Relaxed structures: Ga2TeSe

One point defect at a time was put into Ga2TeSe: Se vacancy; Te vacancy. The perfect cell has 32 atoms. Its lattice was held, and the atoms relaxed.

A neutral Te vacancy in Ga2TeSe (P-6m2), 32-atom cell, relaxed in PBE+D3(BJ) (GPAW):
{"group": "P3m1", "cell": {"a": 7.867, "c": 16.288}, "sites": [["Ga", "1a", 0, 0, 0.0759], ["Ga", "1a", 0, 0, 0.9252], ["Ga", "1c", "2/3", "1/3", 0.42], ["Ga", "1c", "2/3", "1/3", 0.5689], ["Ga", "3d", 0.1427, 0.2854, 0.4216], ["Ga", "3d", 0.1593, 0.3186, 0.5737], ["Ga", "3d", 0.5002, 0.0004, 0.9266], ["Ga", "3d", 0.5002, 0.0004, 0.0777], ["Se", "1c", "2/3", "1/3", 0.1457], ["Se", "1c", "2/3", "1/3", 0.8576], ["Se", "3d", 0.1656, 0.3313, 0.1453], ["Se", "3d", 0.1674, 0.3347, 0.858], ["Te", "1a", 0, 0, 0.6675], ["Te", "3d", 0, 0.5, 0.6513], ["Te", "3d", 0.0066, 0.5033, 0.3447]]}
